Crystal record: AgNiP (P-6m2)

This crystal was derived from MgNiP (P-6m2) by replacing Mg by Ag.

Method
We optimised the atoms and lattice with plane-wave PBEsol in VASP, keeping the symmetry. For comparison we relaxed it with the hybrid HSE06 (VASP) and the machine-learned potential SevenNet-0.

Computing times, on virtual CPUs of a shared Intel Xeon server
Method | k-points | One run
PBEsol (VASP) | 11×11×10 | not given
r2SCAN (VASP) | 11×11×10 | not given
HSE06 (VASP) | 10×10×10 | not given
RPA@r2SCAN (VASP) | n/a | not given
SevenNet-0 | n/a | under 1 s on 1 CPU
PBEsol+DMFT (w2dynamics) | 18×20×20 | 6.5 min on 8 CPUs
One run is the wall time to compute the 3-atom cell from scratch, at fixed geometry with those k-points, plus any analysis of its bands, orbitals and charges, which differs between methods. HSE06 (VASP) takes its exact exchange from every second k-point along each axis. The RPA's time for a cell covers about twenty starts of its program, on the primitive cell and several k-meshes, which count as one run. DMFT's k-points and times are for primitive cells, which can have fewer atoms, and one run covers its bands and all the iterations of its loop.

A machine-learned potential finds that this structure, once disturbed, distorts and gains at least 26 meV per atom. The properties listed below are for a state with no moment on Ni. The formation energy's elemental references include orthorhombic P. HSE06 tends to make a metal's bands too wide and its moments too large, so a GGA is often nearer to measurement. The density of states is a broadened average over interpolated bands, and can be 20% or more from the value at the Fermi level itself.

Structure
data_AgNiP
_symmetry_space_group_name_H-M 'P-6m2'
_symmetry_Int_Tables_number 187
_cell_length_a 3.749
_cell_length_b 3.749
_cell_length_c 3.503
_cell_angle_alpha 90
_cell_angle_beta 90
_cell_angle_gamma 120
loop_
_atom_site_label
_atom_site_fract_x
_atom_site_fract_y
_atom_site_fract_z
Ag1 0 0 0
P1 0.6667 0.3333 0.5
Ni1 0.3333 0.6667 0.5

Stability
At 0 K, PBEsol finds almost no stiffness against one strain, though PBEsol in the program GPAW finds no imaginary vibration at the zone centre. The RPA's numerical error is about 5 meV per atom in a crystal with a clear gap and 15 in one without, or at times three times that, so it doesn't resolve smaller differences. Its formation energies count from magnetic elements whose own energies can be 0.1 to 0.2 eV per atom off. In RPA@r2SCAN (VASP), at the PBEsol geometry and so with some strain energy, this crystal's formation energy from the elements is 0.042 eV/atom.

Properties
Property | Method and value
Formation energy (eV/atom) | PBEsol gives −0.076, HSE06 gives −0.003, SevenNet-0 gives −0.118
Volume per atom (Å³) | PBEsol gives 14.21, HSE06 gives 14.70, SevenNet-0 gives 15.20
Density of states at E_F (states/eV per atom) | PBEsol gives 0.66, HSE06 gives 0.48
Highest phonon at Γ (cm⁻¹) | PBEsol gives 384, SevenNet-0 gives 402

It has no band gap in PBEsol. It has none in HSE06 either. GAM in the program VASP disagrees on the formation energy, giving 0.196 eV/atom. Dynamical mean-field theory (PBEsol+DMFT in w2dynamics; U = 8.5 eV and J = 0.93 eV on Ni d; a static U of 2 eV on P p) describes the paramagnet at 600 K. Such results depend on U and J, and some true Mott insulators stay metals. The paramagnet is a Fermi liquid. It has a mass enhancement of 1.2 and no large unscreened d moment.